PbHgSeTe (P2/m)

PbHgSeTe was derived from PbCdSeTe (P2/m; itself made from PbTe by substitution) by replacing Cd by Hg.

r2SCAN: meta-GGA DFT (VASP), gave the structure
PBEsol: plane-wave DFT (VASP), relaxed for itself
PET-OMat-S: machine-learned potential, relaxed for itself

Computing times, on virtual CPUs of a shared Intel Xeon server
Method | k-points | One run
r2SCAN (VASP) | 6×9×6 | not given
r2SCAN (GPAW) | 6×9×6 | 5.4 min on 8 CPUs
PBEsol (VASP) | 6×9×6 | not given
HSE06 (VASP) | 3×5×3 | not given
PET-OMat-S | n/a | under 1 s on 1 CPU
One run is the wall time to compute the 8-atom cell from scratch, at fixed geometry with those k-points, plus any analysis of its bands, orbitals and charges, which differs between methods.

A machine-learned potential finds that this structure, once disturbed, distorts and gains at least 44 meV per atom. The density of states is a broadened average over interpolated bands, and can be 20% or more from the value at the Fermi level itself.

data_PbHgSeTe
_symmetry_space_group_name_H-M 'P2/m'
_symmetry_Int_Tables_number 10
_cell_length_a 7.383
_cell_length_b 4.433
_cell_length_c 7.496
_cell_angle_alpha 90
_cell_angle_beta 106.69
_cell_angle_gamma 90
loop_
_atom_site_label
_atom_site_fract_x
_atom_site_fract_y
_atom_site_fract_z
Se1 0.2561 0 0.2631
Hg1 0 0.5 0
Hg2 0 0 0.5
Te1 0.2192 0.5 0.7534
Pb1 0.5 0 0
Pb2 0.5 0.5 0.5

Property | r2SCAN | PBEsol | PET-OMat-S
Formation energy (eV/atom) | −0.291 | −0.221 | −0.224
Volume per atom (Å³) | 29.38 | 27.94 | 30.02
Density of states at E_F (states/eV per atom) | 0.23 | 0.28 | n/a

It has no band gap in r2SCAN, and the states at the Fermi level are mainly Se p and Te p.

At 0 K, PET-OMat-S finds it unstable, with imaginary vibration at the zone centre (down to 48i cm⁻¹).